Crystal record: Cs2VMnF6 (Fm-3m)

Cs2VMnF6 was built from Rb2VMnF6 (Fm-3m) by replacing Rb by Cs.

How was it computed?
HSE06: hybrid DFT (our DFT code), gave the structure
r2SCAN: meta-GGA DFT (our DFT code), relaxed for itself
r2SCAN+SOC: meta-GGA DFT (VASP), at the HSE06 geometry

Computing times, on virtual CPUs of a shared AMD EPYC server
Method | k-points | One run
HSE06 (our DFT code) | 5×5×5 | 49 s on 4 CPUs
r2SCAN (our DFT code) | 5×5×5 | 37 s on 1 CPU
r2SCAN+SOC (VASP) | 5×5×5 | not given
LAK (VASP) | 5×5×5 | not given
PBEsol+DMFT (w2dynamics) | 10×10×10 | not given
One run is the wall time to compute the 10-atom cell from scratch, at fixed geometry with those k-points, plus any analysis of its bands, orbitals and charges, which differs between methods. DMFT's k-points and times are for primitive cells, which can have fewer atoms, and one run covers its bands and all the iterations of its loop.

The formation energy's elemental references include antiferromagnetic fcc Mn. Bulk Cs2VMnF6 was computed with one antiparallel order, which can lower its symmetry. At its relaxed geometry under PBEsol, the parallel order ends about 40 meV per magnetic atom higher, and no other order was tried.

Where are the atoms?
Cubic, Fm-3m (No. 225), with a = 8.639 Å
F 24e (0, 0, 0.252)
V 4b (0, 0, 1/2)
Mn 4a (0, 0, 0)
Cs 8c (1/4, 1/4, 1/4)

Mn has 6 F at 2.18 Å; V has 6 F at 2.14 Å.

What does the calculation predict?
Band gap (eV): HSE06 gives 4.09, r2SCAN gives 2.46, r2SCAN+SOC gives 2.42
Formation energy (eV/atom): HSE06 gives −2.997, r2SCAN gives −3.024
Spin moment per atom (μB): HSE06 gives 0.20, r2SCAN gives 0.20, r2SCAN+SOC gives 0.20
Volume per atom (Å³): HSE06 gives 16.12, r2SCAN gives 15.81

Local-orbital LDA in the program CP2K disagrees on the band gap, giving 1.11 eV. PBEsol in the program GPAW disagrees on the band gap, giving 1.14 eV. Dynamical mean-field theory (PBEsol+DMFT in w2dynamics; U = 6.8 eV and J = 0.76 eV on Mn d; U = 5.8 eV and J = 0.64 eV on V d; a static U of 12 eV on F p) describes the paramagnet at 600 K. Such results depend on U and J, and a gap is typically 0.6 eV off. The paramagnet is an insulator, whose states are 95% V and Mn d just below the gap and 94% just above. It has a gap of about 5.2 eV and unscreened d moments of up to 4.9 μB.

What is known of its stability?
At 0 K, HSE06 finds no imaginary vibration at the zone centre.